Computed properties of Sn2Si4GeC (Pm)

This crystal was derived from Sn2Ge5C (Pm; itself made from Ge by substitution) by replacing 80% of the Ge by Si in an ordered pattern.

VASP relaxed the cell in r2SCAN, with PBE PAW potentials (C, Si, Ge_d, Sn_d), a 520 eV cutoff, Gaussian smearing of 0.1 eV. That geometry also served for the hybrid HSE06 (VASP). A copy was also relaxed with PBEsol (VASP) and the machine-learned potential PET-OMat-S.

Computing times, on virtual CPUs of a shared AMD EPYC server
Method | k-points | One run
r2SCAN (VASP) | 6×9×6 | 3.1 min on 6 CPUs
PBEsol (VASP) | 6×9×6 | 3 min on 2 CPUs
HSE06 (VASP) | 6×8×6 | 44 min on 16 CPUs
PET-OMat-S | n/a | under 1 s on 1 CPU
One run is the wall time to compute the 8-atom cell from scratch, at fixed geometry with those k-points, plus any analysis of its bands, orbitals and charges, which differs between methods. HSE06 (VASP) takes its exact exchange from every second k-point along each axis.

The formation energy's elemental references include diamond-cubic C. HSE06 tends to make a metal's bands too wide and its moments too large, so a GGA is often nearer to measurement. The density of states is a broadened average over interpolated bands, and can be 20% or more from the value at the Fermi level itself.

The crystal is monoclinic (Pm). Its primitive cell in extended XYZ format, in Å:
8
Lattice="6.7931 0 -0.038 0 3.8997 0 -2.3003 0 6.3211" pbc="T T T"
C 3.27 1.95 0.097
Si -0.791 1.95 5.614
Si -0.011 0 2.464
Si 2.231 0 2.979
Si 3.314 1.95 2.084
Ge -1.155 1.95 3.191
Sn 0.113 0 0.001
Sn 1.961 0 5.599

Property | r2SCAN | HSE06 | PBEsol | PET-OMat-S
Formation energy (eV/atom) | 0.324 | n/a | 0.312 | 0.308
Volume per atom (Å³) | 20.89 | n/a | 20.70 | 21.32
Bulk modulus (GPa) | n/a | n/a | n/a | 74
Density of states within 0.4 eV of E_F (states/eV per atom) | 0.11 | 0.06 | 0.17 | n/a

It has no band gap in r2SCAN. It has none in HSE06 either. The tight-binding model GFN1-xTB has no result, as it failed a test of convergence.

At 0 K, PET-OMat-S finds no imaginary vibration in a supercell of 64 atoms. In r2SCAN it is unstable against its elements.